Relaxed structures: Ru5Pt3

One point defect at a time was put into Ru5Pt3: Ru vacancy (next to 4 Pt and 8 Ru); Pt vacancy (site 2 of 2). The perfect cell has 32 atoms. Its lattice was held, and the atoms relaxed.

A neutral Ru vacancy (next to 4 Pt and 8 Ru) in Ru5Pt3 (Cmm2), 32-atom cell, relaxed in r2SCAN:
{"group": "C2", "cell": {"a": 10.949, "b": 9.468, "c": 10.316, "beta": 122.05}, "sites": [["Pt", "4c", 0.119, 0.4203, 0.2433], ["Pt", "4c", 0.123, 0.916, 0.2494], ["Pt", "4c", 0.1235, 0.4164, 0.7508], ["Pt", "4c", 0.1244, 0.9182, 0.7508], ["Pt", "4c", 0.2433, 0.6644, 0.2427], ["Pt", "4c", 0.2497, 0.6665, 0.7472], ["Ru", "2a", 0, 0.0856, 0], ["Ru", "2b", 0, 0.0854, 0.5], ["Ru", "2b", 0, 0.5817, 0.5], ["Ru", "4c", 0.001, 0.1684, 0.2519], ["Ru", "4c", 0.0011, 0.6682, 0.2515], ["Ru", "4c", 0.1231, 0.332, 0.4965], ["Ru", "4c", 0.1239, 0.8329, 0.4969], ["Ru", "4c", 0.124, 0.8323, 0.9972], ["Ru", "4c", 0.1269, 0.3294, 0.999], ["Ru", "4c", 0.2443, 0.0836, 0.0008], ["Ru", "4c", 0.2489, 0.5832, 0.495]]}

A neutral Ru vacancy (next to 4 Pt and 8 Ru) in Ru5Pt3 (Cmm2), 32-atom cell, relaxed in PBEsol:
{"group": "C2", "cell": {"a": 10.893, "b": 9.421, "c": 10.27, "beta": 122.03}, "sites": [["Pt", "4c", 0.1195, 0.42, 0.2439], ["Pt", "4c", 0.123, 0.916, 0.2495], ["Pt", "4c", 0.1235, 0.4165, 0.7508], ["Pt", "4c", 0.1244, 0.9181, 0.7508], ["Pt", "4c", 0.2436, 0.6644, 0.2432], ["Pt", "4c", 0.2498, 0.6664, 0.7475], ["Ru", "2a", 0, 0.0854, 0], ["Ru", "2b", 0, 0.0853, 0.5], ["Ru", "2b", 0, 0.5822, 0.5], ["Ru", "4c", 0.0008, 0.1682, 0.2516], ["Ru", "4c", 0.0009, 0.6679, 0.2509], ["Ru", "4c", 0.1233, 0.3319, 0.4969], ["Ru", "4c", 0.1239, 0.8323, 0.9974], ["Ru", "4c", 0.124, 0.8327, 0.4972], ["Ru", "4c", 0.1265, 0.3299, 0.999], ["Ru", "4c", 0.245, 0.0836, 0.0008], ["Ru", "4c", 0.2488, 0.5833, 0.4954]]}

A neutral Pt vacancy (site 2 of 2) in Ru5Pt3 (Cmm2), 32-atom cell, relaxed in r2SCAN:
{"group": "Fmm2", "cell": {"a": 10.949, "b": 17.487, "c": 9.468}, "sites": [["Pt", "4a", 0, 0, 0.0838], ["Pt", "8b", 0.25, 0.25, 0.0852], ["Pt", "8d", 0.123, 0, 0.3433], ["Pt", "8d", 0.1234, 0, 0.8242], ["Pt", "16e", 0.1228, 0.2498, 0.8327], ["Ru", "8c", 0, 0.1247, 0.917], ["Ru", "8c", 0, 0.1261, 0.4215], ["Ru", "8c", 0, 0.2496, 0.5817], ["Ru", "8d", 0.2471, 0, 0.582], ["Ru", "16e", 0.1222, 0.1235, 0.6615], ["Ru", "16e", 0.1255, 0.1236, 0.1678], ["Ru", "16e", 0.2496, 0.1225, 0.9185]]}

A neutral Pt vacancy (site 2 of 2) in Ru5Pt3 (Cmm2), 32-atom cell, relaxed in PBEsol:
{"group": "Fmm2", "cell": {"a": 10.893, "b": 17.414, "c": 9.421}, "sites": [["Pt", "4a", 0, 0, 0.0839], ["Pt", "8b", 0.25, 0.25, 0.0851], ["Pt", "8d", 0.1232, 0, 0.3426], ["Pt", "8d", 0.1235, 0, 0.8248], ["Pt", "16e", 0.1229, 0.2498, 0.8327], ["Ru", "8c", 0, 0.1248, 0.9169], ["Ru", "8c", 0, 0.1259, 0.4212], ["Ru", "8c", 0, 0.2495, 0.5819], ["Ru", "8d", 0.2473, 0, 0.582], ["Ru", "16e", 0.1223, 0.1235, 0.6619], ["Ru", "16e", 0.1255, 0.1237, 0.1676], ["Ru", "16e", 0.2495, 0.1226, 0.9183]]}
